Tetragonal Hf3Ta5V4 from first principles

Hf3Ta5V4 was built from Ta2Mo (P4/nmm) by replacing Mo by V, then replacing 37.5% of the Ta by Hf in an ordered pattern.

Method
The DFT code relaxed the cell in r2SCAN, with the DFT code's soft PAW datasets, plane waves to 500 eV, Gaussian smearing of 0.1 eV. A copy was also relaxed with the hybrid HSE06 and PBEsol.

Computing times, on virtual CPUs of a shared AMD EPYC server
Method | k-points | One run
r2SCAN | 6×6×6 | 1.7 min on 1 CPU
PBEsol | 6×6×6 | 1.7 min on 1 CPU
HSEsol | 6×6×6 | 73 s on 12 CPUs
HSE06 | 6×6×6 | 70 s on 12 CPUs
One run is the wall time to compute the 12-atom cell from scratch, at fixed geometry with those k-points, plus any analysis of its bands, orbitals and charges, which differs between methods.

HSE06 tends to make a metal's bands too wide and its moments too large, so a GGA is often nearer to measurement. The density of states is a broadened average over interpolated bands, and can be 20% or more from the value at the Fermi level itself.

Structure
The crystal is tetragonal (I4mm). Its primitive cell in POSCAR format:
Hf3Ta5V4
1.0
-3.2499 3.2499 0
-3.2499 -3.2499 0
3.2499 0 9.9663
V Ta Hf
4 5 3
Direct
0.9696 0.9696 0.4392
0.4696 0.4696 0.4392
0.5253 0.0253 0.5507
0.0242 0.5242 0.5485
0.7929 0.7929 0.0858
0.2929 0.2929 0.0858
0.7139 0.2139 0.9278
0.2129 0.7129 0.9257
0.8795 0.3795 0.259
0.1184 0.1184 0.7368
0.6184 0.6184 0.7368
0.3824 0.8824 0.2647

Properties
Property | r2SCAN | HSE06 | PBEsol
Formation energy (eV/atom) | 0.101 | 0.096 | 0.097
Volume per atom (Å³) | 17.54 | 17.67 | 17.09
Bulk modulus (GPa) | n/a | n/a | 163
Density of states within 0.4 eV of E_F (states/eV per atom) | 1.23 | 0.89 | 1.31
Shear modulus (GPa) | n/a | n/a | 49
Debye temperature from elasticity (K) | n/a | n/a | 250

It has no band gap in r2SCAN, and the states at the Fermi level are mainly Ta d and V d. It has none in HSEsol or HSE06 either. The machine-learned potential PET-OMat-S disagrees on the shear modulus, giving 33 GPa.

Stability
At 0 K, r2SCAN finds no imaginary vibration at the zone centre. In r2SCAN it is unstable against its elements.